Computed properties of TiVGe (P4/nmm)

The starting structure is a calculated one from the Alexandria database (agm002191495).

Method
Structure relaxed by r2SCAN in our DFT code. Relaxed separately: PBEsol (our DFT code).

Computing times, on virtual CPUs of a shared AMD EPYC server
Method | k-points | One run
r2SCAN (our DFT code) | 11×11×6 | 46 s on 1 CPU
PBEsol (our DFT code) | 11×11×6 | 32 s on 1 CPU
r2SCAN+rVV10 (VASP) | 11×11×6 | not given
MS0 (VASP) | 11×11×6 | not given
HSE06 (our DFT code) | 9×9×5 | 50 s on 4 CPUs
HSE12 (our DFT code) | 9×9×5 | 35 s on 4 CPUs
PBEsol+DMFT (w2dynamics) | 12×12×6 | not given
One run is the wall time to compute the 6-atom cell from scratch, at fixed geometry with those k-points, plus any analysis of its bands, orbitals and charges, which differs between methods. DMFT's k-points and times are for primitive cells, which can have fewer atoms, and one run covers its bands and all the iterations of its loop.

The plasma energy is the unscreened one, from the bands' slopes on the Fermi surface, which was sampled on a fine grid of its own, and not on the k-mesh. It is not the plasmon's energy, which is shifted by transitions between bands. Among metals that have been measured, Drude fits to optical data mostly come within 10% of such values for simple and noble metals. They are up to about 40% lower for transition metals and their compounds, and lower still for strongly correlated ones. The mean over directions is a root mean square, and can be far from the value in any one direction: here the values in the basal plane and along c differ by a factor of up to 1.5. The product ρλ of resistivity and mean free path follows from the Fermi surface alone, which was sampled on a fine grid of its own, and not on the k-mesh. It assumes one mean free path λ for all electrons, and gives neither ρ nor λ by itself. The smaller it is, the less resistivity a thin film's or wire's surfaces add. As a guide to real films it is rough: among metals that have been measured, fits to resistivity against thickness match it for some, and are larger for most, at times tenfold. The mean over directions is a harmonic one, and can be far from the value in any one direction: here the values in the basal plane and along c differ by a factor of up to 1.8.

Structure
The crystal is tetragonal (P4/nmm). Its primitive cell in fractional coordinates:
a, b, c = 3.569, 3.569, 7.041 Å; α, β, γ = 90°, 90°, 90°
Ti 0.5 0 0.362
Ti 0 0.5 0.638
V 0 0 0
V 0.5 0.5 0
Ge 0.5 0 0.736
Ge 0 0.5 0.264

Stability
At 0 K, PBEsol finds almost no stiffness against one strain.

Properties
Property | Method and value
Formation energy (eV/atom) | r2SCAN gives −0.639, PBEsol gives −0.635
Volume per atom (Å³) | r2SCAN gives 14.95, PBEsol gives 14.63
Drude plasma energy (mean over directions), in eV | r2SCAN gives 3.84, PBEsol gives 3.79
Resistivity times mean free path, ρλ (mean over directions), in 10⁻¹⁶ Ω m² | r2SCAN gives 13.6, PBEsol gives 13.6

It has no band gap in r2SCAN, and the states at the Fermi level are mainly Ti d and V d. It has none in HSE06 or HSE12 either. Dynamical mean-field theory (PBEsol+DMFT in w2dynamics; U = 3.7 eV and J = 0.57 eV on Ti d; U = 4.9 eV and J = 0.64 eV on V d) describes the paramagnet at 600 K. Such results depend on U and J. The paramagnet is a Fermi liquid. It has a mass enhancement of 1.2 and no large unscreened d moment.